Relaxed structures: IrAl

In IrAl, one Ir atom in 16 was replaced by Sn or Sb. All runs used one cell of 32 atoms, in which the atoms and the lattice relaxed.

Sn substituting for Ir in IrAl (Pm-3m), 1 in 16, relaxed in r2SCAN (our DFT code):
{"group": "Fm-3m", "cell": {"a": 12.068}, "sites": [["Al", "32f", 0.1234, 0.1234, 0.3766], ["Al", "32f", 0.13, 0.13, 0.13], ["Ir", "4b", 0, 0, 0.5], ["Ir", "8c", 0.25, 0.25, 0.25], ["Ir", "24d", 0, 0.25, 0.25], ["Ir", "24e", 0, 0, 0.2483], ["Sn", "4a", 0, 0, 0]]}

Sn substituting for Ir in IrAl (Pm-3m), 1 in 16, relaxed in PBEsol (GPAW):
{"group": "Fm-3m", "cell": {"a": 12.067}, "sites": [["Al", "32f", 0.1235, 0.1235, 0.3765], ["Al", "32f", 0.1298, 0.1298, 0.1298], ["Ir", "4b", 0, 0, 0.5], ["Ir", "8c", 0.25, 0.25, 0.25], ["Ir", "24d", 0, 0.25, 0.25], ["Ir", "24e", 0, 0, 0.2485], ["Sn", "4a", 0, 0, 0]]}

Sn substituting for Ir in IrAl (Pm-3m), 1 in 16, relaxed in OFR2 (VASP):
{"group": "Fm-3m", "cell": {"a": 12.053}, "sites": [["Al", "32f", 0.1234, 0.1234, 0.3766], ["Al", "32f", 0.13, 0.13, 0.13], ["Ir", "4b", 0, 0, 0.5], ["Ir", "8c", 0.25, 0.25, 0.25], ["Ir", "24d", 0, 0.25, 0.25], ["Ir", "24e", 0, 0, 0.2481], ["Sn", "4a", 0, 0, 0]]}

Sn substituting for Ir in IrAl (Pm-3m), 1 in 16, relaxed in HSE06 (our DFT code):
{"group": "Fm-3m", "cell": {"a": 12.035}, "sites": [["Al", "32f", 0.1232, 0.1232, 0.3768], ["Al", "32f", 0.1298, 0.1298, 0.1298], ["Ir", "4b", 0, 0, 0.5], ["Ir", "8c", 0.25, 0.25, 0.25], ["Ir", "24d", 0, 0.25, 0.25], ["Ir", "24e", 0, 0, 0.2492], ["Sn", "4a", 0, 0, 0]]}

Sb substituting for Ir in IrAl (Pm-3m), 1 in 16, relaxed in r2SCAN (our DFT code):
{"group": "Fm-3m", "cell": {"a": 12.085}, "sites": [["Al", "32f", 0.1233, 0.1233, 0.3767], ["Al", "32f", 0.1303, 0.1303, 0.1303], ["Ir", "4b", 0, 0, 0.5], ["Ir", "8c", 0.25, 0.25, 0.25], ["Ir", "24d", 0, 0.25, 0.25], ["Ir", "24e", 0, 0, 0.2504], ["Sb", "4a", 0, 0, 0]]}

Sb substituting for Ir in IrAl (Pm-3m), 1 in 16, relaxed in PBEsol (GPAW):
{"group": "Fm-3m", "cell": {"a": 12.082}, "sites": [["Al", "32f", 0.1234, 0.1234, 0.3766], ["Al", "32f", 0.1302, 0.1302, 0.1302], ["Ir", "4b", 0, 0, 0.5], ["Ir", "8c", 0.25, 0.25, 0.25], ["Ir", "24d", 0, 0.25, 0.25], ["Ir", "24e", 0, 0, 0.2502], ["Sb", "4a", 0, 0, 0]]}

Sb substituting for Ir in IrAl (Pm-3m), 1 in 16, relaxed in OFR2 (VASP):
{"group": "Fm-3m", "cell": {"a": 12.07}, "sites": [["Al", "32f", 0.1233, 0.1233, 0.3767], ["Al", "32f", 0.1304, 0.1304, 0.1304], ["Ir", "4b", 0, 0, 0.5], ["Ir", "8c", 0.25, 0.25, 0.25], ["Ir", "24d", 0, 0.25, 0.25], ["Ir", "24e", 0, 0, 0.2501], ["Sb", "4a", 0, 0, 0]]}

Sb substituting for Ir in IrAl (Pm-3m), 1 in 16, relaxed in HSE06 (our DFT code):
{"group": "Fm-3m", "cell": {"a": 12.052}, "sites": [["Al", "32f", 0.1231, 0.1231, 0.3769], ["Al", "32f", 0.1303, 0.1303, 0.1303], ["Ir", "4b", 0, 0, 0.5], ["Ir", "8c", 0.25, 0.25, 0.25], ["Ir", "24d", 0, 0.25, 0.25], ["Ir", "24e", 0, 0, 0.251], ["Sb", "4a", 0, 0, 0]]}
